Crystal record: CoAu2CuIn2 (Immm)

This crystal was derived from CoAu2CuSn2 (Immm; itself made from CuAuSn by substitution) by replacing Sn by Ge, then replacing Ge by In.

How was it computed?
Structure relaxed by PBEsol in the program VASP. Also run on that structure: MS-PBEl (VASP) and r2SCAN (GPAW). Relaxed separately: the machine-learned potential SevenNet-0.

Computing times, on virtual CPUs of a shared Intel Xeon server
Method | k-points | One run
PBEsol (VASP) | 10×10×10 | not given
MS-PBEl (VASP) | 10×10×10 | not given
r2SCAN (GPAW) | 10×10×10 | 28 min on 8 CPUs
SevenNet-0 | n/a | under 1 s on 1 CPU
One run is the wall time to compute the 6-atom cell from scratch, at fixed geometry with those k-points, plus any analysis of its bands, orbitals and charges, which differs between methods.

MS-PBEl is a meta-GGA “made simple”, meant for molecules on metals. The density of states is a broadened average over interpolated bands, and can be 20% or more from the value at the Fermi level itself. The spins were started parallel, and another order may lie lower.

Where are the atoms?
data_CoAu2CuIn2
_symmetry_space_group_name_H-M 'Immm'
_symmetry_Int_Tables_number 71
_cell_length_a 3.918
_cell_length_b 4.071
_cell_length_c 12.892
_cell_angle_alpha 90
_cell_angle_beta 90
_cell_angle_gamma 90
loop_
_atom_site_label
_atom_site_fract_x
_atom_site_fract_y
_atom_site_fract_z
Co1 0 0.5 0
Cu1 0.5 0 0
In1 0 0 0.3464
Au1 0 0 0.1321

What is known of its stability?
At 0 K, SevenNet-0 finds a vibration that is very soft or unstable.

What does the calculation predict?
Property | Method and value
Formation energy (eV/atom) | PBEsol gives −0.006, SevenNet-0 gives 0.005
Spin moment per atom (μB) | PBEsol gives 0.18, MS-PBEl gives 0.29, r2SCAN gives 0.31
Volume per atom (Å³) | PBEsol gives 17.14, SevenNet-0 gives 18.11
Bulk modulus (GPa) | SevenNet-0 gives 93
Density of states within 0.4 eV of E_F (states/eV per atom) | PBEsol gives 0.74, MS-PBEl gives 0.56, r2SCAN gives 0.42

It has no band gap in PBEsol, and the states at the Fermi level are mainly Co d.